Mg3Y2LuIr2Au (Amm2)

This crystal was built from Mg3Y3Ir2Au (P-62m) by replacing 33.3% of the Y by Lu in an ordered pattern.

VASP relaxed the cell in r2SCAN, with PBE PAW potentials (Mg, Y_sv, Lu, Ir, Au), a 500 eV cutoff, Gaussian smearing of 0.1 eV. A copy was also relaxed with PBEsol (VASP) and the machine-learned potential PET-MAD-S 1.6.

Computing times, on virtual CPUs of a shared Intel Xeon server
Method | k-points | One run
r2SCAN (VASP) | 5×5×8 | not given
r2SCAN (GPAW) | 5×5×8 | 6.4 min on 8 CPUs
PBEsol (VASP) | 5×5×8 | not given
r2SCAN-L (VASP) | 5×5×8 | not given
PET-MAD-S 1.6 | n/a | under 1 s on 1 CPU
One run is the wall time to compute the 9-atom cell from scratch, at fixed geometry with those k-points, plus any analysis of its bands, orbitals and charges, which differs between methods.

The density of states is a broadened average over interpolated bands, and can be 20% or more from the value at the Fermi level itself.

The crystal is orthorhombic (Amm2). Its primitive cell in JSON:
{"lattice_angstrom": [[7.3082, -0.0169, 0.0], [-3.6687, 6.3544, 0.0], [0.0, 0.0, 4.0232]], "species": ["Mg", "Mg", "Mg", "Lu", "Y", "Y", "Ir", "Ir", "Au"], "fractional": [[0.0, 0.2526, 0.5], [0.2515, 0.9994, 0.5], [0.7485, 0.7479, 0.5], [0.0, 0.5838, 0.0], [0.581, 0.9995, 0.0], [0.419, 0.4186, 0.0], [0.6734, 0.3377, 0.5], [0.3266, 0.6643, 0.5], [0.0, 0.9962, 0.0]]}

Formation energy (eV/atom): r2SCAN gives −0.747, PBEsol gives −0.653, PET-MAD-S 1.6 gives −0.731
Volume per atom (Å³): r2SCAN gives 20.73, PBEsol gives 20.29, PET-MAD-S 1.6 gives 20.62
Bulk modulus (GPa): PET-MAD-S 1.6 gives 89
Density of states within 0.4 eV of E_F (states/eV per atom): r2SCAN gives 0.56, PBEsol gives 0.60

It has no band gap in r2SCAN.

At 0 K, PET-MAD-S 1.6 finds no imaginary vibration in a supercell of 18 atoms.